Relaxed structures: CdIn2S2Se2

In CdIn2S2Se2, a fraction x of the S atoms was replaced by Te. Every composition used one cell of 7 atoms with 2 of these sites, and the atoms and the lattice relaxed.

CdIn2S2Se2 (C2), relaxed in BLYP+D3(BJ) (SIESTA):
{"group": "C2", "cell": {"a": 8.113, "b": 11.409, "c": 5.738, "beta": 134.48}, "sites": [["Cd", "2a", 0, 0.0016, 0], ["In", "2a", 0, 0.4985, 0], ["In", "2b", 0, 0.7435, 0.5], ["S", "4c", 0.2343, 0.1346, 0.9575], ["Se", "4c", 0.2119, 0.3535, 0.4958]]}

CdIn2TeSSe2 (P1), relaxed in PBEsol (our DFT code):
7
Lattice="4.2183 -5.8775 -0.1287 4.1706 5.8431 0.0408 -4.1782 0.08 4.1907" pbc="T T T"
Cd 8.313 -0.094 -0.085
In 4.266 -0.068 -0.034
S 6.271 1.411 0.055
Se 4.049 -1.649 2.018
Se 0.18 -1.62 2.119
In 2.089 2.914 2.199
Te -2.068 1.744 3.89

CdIn2TeSSe2 (P1), relaxed in r2SCAN+D3(BJ) (our DFT code):
7
Lattice="4.2466 -5.8933 -0.11 4.1969 5.8579 0.0243 -4.204 0.0678 4.2196" pbc="T T T"
Cd 8.357 -0.096 -0.08
In 4.301 -0.071 -0.035
S 6.3 1.415 0.028
Se 4.109 -1.644 2.02
Se 0.155 -1.618 2.137
In 2.104 2.917 2.213
Te -2.073 1.708 3.952

CdIn2TeSSe2 (P1), relaxed in BLYP+D3(BJ) (SIESTA):
7
Lattice="4.2111 -5.9427 -0.0469 4.1582 5.9049 -0.0168 -4.1565 0.0327 4.1844" pbc="T T T"
Cd 8.259 -0.093 -0.053
In 4.272 -0.075 -0.021
S 6.249 1.515 0.157
Se 3.979 -1.729 2.017
Se 0.27 -1.7 2.098
In 2.097 2.913 2.188
Te -2.052 1.704 3.827

CdIn2Te2Se2 (C2), relaxed in r2SCAN+D3(BJ) (our DFT code):
{"group": "C2", "cell": {"a": 8.573, "b": 11.904, "c": 6.114, "beta": 133.9}, "sites": [["Cd", "2a", 0, 0.9887, 0], ["In", "2a", 0, 0.4908, 0], ["In", "2b", 0, 0.2521, 0.5], ["Se", "4c", 0.2458, 0.8597, 0.9808], ["Te", "4c", 0.2183, 0.6344, 0.4976]]}
